Relaxed structures: MgTe

In MgTe, a fraction x of the Mg atoms was replaced by Ca. Every composition used one cell of 12 atoms with 6 of these sites, and the atoms and the lattice relaxed.

CaMg2Te3 (Cmcm), unstable to distortion according to a learned potential, relaxed in PBEsol (VASP):
{"group": "Cmcm", "cell": {"a": 14.998, "b": 8.72, "c": 6.165}, "sites": [["Ca", "4c", 0, 0.3262, 0.25], ["Mg", "8g", 0.1683, 0.1674, 0.75], ["Te", "4c", 0, 0.3175, 0.75], ["Te", "8g", 0.1768, 0.1536, 0.25]]}

Ca2MgTe3 (Cmcm), relaxed in PBEsol (VASP):
{"group": "Cmcm", "cell": {"a": 15.381, "b": 9.059, "c": 6.208}, "sites": [["Ca", "8g", 0.164, 0.1696, 0.75], ["Mg", "4c", 0, 0.335, 0.25], ["Te", "4c", 0, 0.3569, 0.75], ["Te", "8g", 0.1576, 0.1723, 0.25]]}

Ca5MgTe6 (P31m), relaxed in PBEsol (VASP):
{"group": "P31m", "cell": {"a": 9.121, "c": 6.224}, "sites": [["Ca", "2b", "1/3", "2/3", 0.5656], ["Ca", "3c", 0, 0.3293, 0.0659], ["Mg", "1a", 0, 0, 0.5566], ["Te", "1a", 0, 0, 0.0652], ["Te", "2b", "1/3", "2/3", 0.0656], ["Te", "3c", 0, 0.3148, 0.566]]}

CaTe (P63/mmc), relaxed in r2SCAN (VASP):
{"group": "P6_3/mmc", "cell": {"a": 5.403, "c": 6.333}, "sites": [["Ca", "2c", "1/3", "2/3", 0.25], ["Te", "2d", "1/3", "2/3", 0.75]]}
